Computed properties of PbSiCSn (Pmm2)

PbSiCSn was derived from GeSiCSn (Pmm2; itself made from SiGe by substitution) by replacing Ge by Pb.

How was it computed?
PBE: plane-wave DFT (GPAW), gave the structure
PET-OMAD-S: machine-learned potential, relaxed for itself
PBEsol: plane-wave DFT (VASP), relaxed for itself

Computing times, on virtual CPUs of a shared server
Method | k-points | One run
PBE (GPAW) | 9×12×7 | 2.3 min on 2 CPUs
PBEsol (VASP) | 9×12×7 | not given
MS2 (VASP) | 9×12×7 | not given
PET-OMAD-S | n/a | under 1 s on 1 CPU
One run is the wall time to compute the 4-atom cell from scratch, at fixed geometry with those k-points, plus any analysis of its bands, orbitals and charges, which differs between methods.

The cell's proportions changed by 78% as it relaxed. A machine-learned potential finds that this structure, once disturbed, distorts and gains at least 17 meV per atom. The density of states is a broadened average over interpolated bands, and can be 20% or more from the value at the Fermi level itself. The formation energy's elemental references include diamond-cubic C. The Fermi velocity is from interpolated bands, which at times puts it 10 to 20% too low.

What does the calculation predict?
Property | Method and value
Formation energy (eV/atom) | PBE gives 0.390, PET-OMAD-S gives 0.399, PBEsol gives 0.398
Volume per atom (Å³) | PBE gives 23.56, PET-OMAD-S gives 21.99, PBEsol gives 22.20
Density of states at E_F (states/eV per atom) | PBE gives 0.26, PBEsol gives 0.27
Mean Fermi velocity (10⁵ m/s) | PBE gives 8.7, PBEsol gives 8.7

It has no band gap in PBE.

What is known of its stability?
At 0 K, PET-OMAD-S finds almost no stiffness against one strain. In PBE it is unstable against its elements.

Where are the atoms?
The crystal is orthorhombic, Pmm2 (No. 25), with a = 3.130 Å, b = 3.459 Å, c = 8.703 Å. Its sites are C 1b (0, 1/2, 0.706); Si 1d (1/2, 1/2, 0.594); Pb 1c (1/2, 0, 0.325); Sn 1a (0, 0, 0.876).